Relaxed structures: BaPtIrGe2

In BaPtIrGe2, every Ge atom was replaced by Si or Ga. Each began in the structure of BaPtIrGe2, and the atoms and the lattice relaxed within its symmetry.

BaPtIrGe2 (I-4m2), relaxed in r2SCAN (VASP):
{"group": "I-4m2", "cell": {"a": 4.104, "c": 13.05}, "sites": [["Ba", "2a", 0, 0, 0], ["Ge", "4e", 0, 0, 0.3564], ["Ir", "2c", 0, 0.5, 0.25], ["Pt", "2d", 0, 0.5, 0.75]]}

BaPtIrGe2 (I-4m2), relaxed in PBEsol (GPAW):
{"group": "I-4m2", "cell": {"a": 4.084, "c": 12.745}, "sites": [["Ba", "2a", 0, 0, 0], ["Ge", "4e", 0, 0, 0.36], ["Ir", "2c", 0, 0.5, 0.25], ["Pt", "2d", 0, 0.5, 0.75]]}

BaPtIrGe2 (I-4m2), relaxed in optB88-vdW (VASP):
{"group": "I-4m2", "cell": {"a": 4.146, "c": 12.856}, "sites": [["Ba", "2a", 0, 0, 0], ["Ge", "4e", 0, 0, 0.3596], ["Ir", "2c", 0, 0.5, 0.25], ["Pt", "2d", 0, 0.5, 0.75]]}

BaPtIrGe2 (I-4m2), relaxed in MS0 (VASP):
{"group": "I-4m2", "cell": {"a": 4.064, "c": 12.945}, "sites": [["Ba", "2a", 0, 0, 0], ["Ge", "4e", 0, 0, 0.3569], ["Ir", "2c", 0, 0.5, 0.25], ["Pt", "2d", 0, 0.5, 0.75]]}

BaPtIrSi2 (I-4m2), relaxed in PBEsol (GPAW):
{"group": "I-4m2", "cell": {"a": 4.029, "c": 12.585}, "sites": [["Ba", "2a", 0, 0, 0], ["Ir", "2c", 0, 0.5, 0.25], ["Pt", "2d", 0, 0.5, 0.75], ["Si", "4e", 0, 0, 0.3542]]}

BaPtIrSi2 (I-4m2), relaxed in MS0 (VASP):
{"group": "I-4m2", "cell": {"a": 4.0, "c": 13.141}, "sites": [["Ba", "2a", 0, 0, 0], ["Ir", "2c", 0, 0.5, 0.25], ["Pt", "2d", 0, 0.5, 0.75], ["Si", "4e", 0, 0, 0.3498]]}

BaPtIrGa2 (I-4m2), relaxed in PBEsol (GPAW):
{"group": "I-4m2", "cell": {"a": 4.261, "c": 11.22}, "sites": [["Ba", "2a", 0, 0, 0], ["Ga", "4e", 0, 0, 0.3666], ["Ir", "2c", 0, 0.5, 0.25], ["Pt", "2d", 0, 0.5, 0.75]]}

BaPtIrGa2 (I-4m2), relaxed in optB88-vdW (VASP):
{"group": "I-4m2", "cell": {"a": 4.329, "c": 11.259}, "sites": [["Ba", "2a", 0, 0, 0], ["Ga", "4e", 0, 0, 0.3654], ["Ir", "2c", 0, 0.5, 0.25], ["Pt", "2d", 0, 0.5, 0.75]]}

BaPtIrGa2 (I-4m2), relaxed in MS0 (VASP):
{"group": "I-4m2", "cell": {"a": 4.259, "c": 11.344}, "sites": [["Ba", "2a", 0, 0, 0], ["Ga", "4e", 0, 0, 0.3616], ["Ir", "2c", 0, 0.5, 0.25], ["Pt", "2d", 0, 0.5, 0.75]]}

BaPtIrSi2 (I-4m2), held on the lattice of BaPtIrGe2, relaxed in r2SCAN (VASP):
{"group": "I-4m2", "cell": {"a": 4.104, "c": 13.053}, "sites": [["Ba", "2a", 0, 0, 0], ["Ir", "2c", 0, 0.5, 0.25], ["Pt", "2d", 0, 0.5, 0.75], ["Si", "4e", 0, 0, 0.3476]]}

BaPtIrSi2 (I-4m2), held on the lattice of BaPtIrGe2, relaxed in PBEsol (GPAW):
{"group": "I-4m2", "cell": {"a": 4.084, "c": 12.744}, "sites": [["Ba", "2a", 0, 0, 0], ["Ir", "2c", 0, 0.5, 0.25], ["Pt", "2d", 0, 0.5, 0.75], ["Si", "4e", 0, 0, 0.3515]]}

BaPtIrSi2 (I-4m2), held on the lattice of BaPtIrGe2, relaxed in MS0 (VASP):
{"group": "I-4m2", "cell": {"a": 4.064, "c": 12.945}, "sites": [["Ba", "2a", 0, 0, 0], ["Ir", "2c", 0, 0.5, 0.25], ["Pt", "2d", 0, 0.5, 0.75], ["Si", "4e", 0, 0, 0.3491]]}
